Relaxed structures: TlPbI3

In TlPbI3, one Pb atom in 6 was replaced by Ga or Sb. All runs used one cell of 30 atoms, in which the atoms and the lattice relaxed.

Ga substituting for Pb in TlPbI3 (Cmcm), 1 in 6, relaxed in r2SCAN (VASP):
{"group": "C2/m", "cell": {"a": 15.198, "b": 13.89, "c": 11.775, "beta": 91.43}, "sites": [["Ga", "2a", 0, 0, 0], ["I", "4i", 0.0596, 0, 0.2378], ["I", "4i", 0.1405, 0.5, 0.9439], ["I", "4i", 0.1427, 0.5, 0.5659], ["I", "8j", 0.0829, 0.3362, 0.2524], ["I", "8j", 0.1359, 0.1581, 0.9501], ["I", "8j", 0.1427, 0.1671, 0.5595], ["Pb", "2c", 0, 0, 0.5], ["Pb", "4g", 0, 0.3311, 0], ["Pb", "4h", 0, 0.3344, 0.5], ["Tl", "4i", 0.2429, 0, 0.7566], ["Tl", "8j", 0.2445, 0.1644, 0.2386]]}

Ga substituting for Pb in TlPbI3 (Cmcm), 1 in 6, relaxed in PBEsol (VASP):
{"group": "C2/m", "cell": {"a": 14.845, "b": 13.619, "c": 11.559, "beta": 91.85}, "sites": [["Ga", "2a", 0, 0, 0], ["I", "4i", 0.0618, 0, 0.2382], ["I", "4i", 0.1432, 0.5, 0.945], ["I", "4i", 0.1459, 0.5, 0.5678], ["I", "8j", 0.0859, 0.3375, 0.2533], ["I", "8j", 0.1378, 0.1583, 0.9502], ["I", "8j", 0.1453, 0.1676, 0.5611], ["Pb", "2c", 0, 0, 0.5], ["Pb", "4g", 0, 0.3316, 0], ["Pb", "4h", 0, 0.3347, 0.5], ["Tl", "4i", 0.2401, 0, 0.7584], ["Tl", "8j", 0.2474, 0.1651, 0.2364]]}

Sb substituting for Pb in TlPbI3 (Cmcm), 1 in 6, relaxed in r2SCAN (VASP):
{"group": "C2/m", "cell": {"a": 15.096, "b": 13.91, "c": 12.138, "beta": 93.04}, "sites": [["I", "4i", 0.0726, 0, 0.7477], ["I", "4i", 0.142, 0.5, 0.068], ["I", "4i", 0.1426, 0.5, 0.4481], ["I", "8j", 0.079, 0.3345, 0.7547], ["I", "8j", 0.1368, 0.157, 0.0627], ["I", "8j", 0.1406, 0.1693, 0.444], ["Pb", "2c", 0, 0, 0.5], ["Pb", "4g", 0, 0.3338, 0], ["Pb", "4h", 0, 0.3335, 0.5], ["Sb", "2a", 0, 0, 0], ["Tl", "4i", 0.2482, 0, 0.2669], ["Tl", "8j", 0.243, 0.1621, 0.732]]}

Sb substituting for Pb in TlPbI3 (Cmcm), 1 in 6, relaxed in PBEsol (VASP):
{"group": "C2/m", "cell": {"a": 14.791, "b": 13.671, "c": 11.852, "beta": 94.03}, "sites": [["I", "4i", 0.0764, 0, 0.7534], ["I", "4i", 0.1439, 0.5, 0.447], ["I", "4i", 0.1451, 0.5, 0.0697], ["I", "8j", 0.0831, 0.3343, 0.7566], ["I", "8j", 0.1388, 0.1578, 0.0672], ["I", "8j", 0.1416, 0.1691, 0.4446], ["Pb", "2c", 0, 0, 0.5], ["Pb", "4g", 0, 0.334, 0], ["Pb", "4h", 0, 0.3339, 0.5], ["Sb", "2a", 0, 0, 0], ["Tl", "4i", 0.2467, 0, 0.2711], ["Tl", "8j", 0.2472, 0.1626, 0.7306]]}
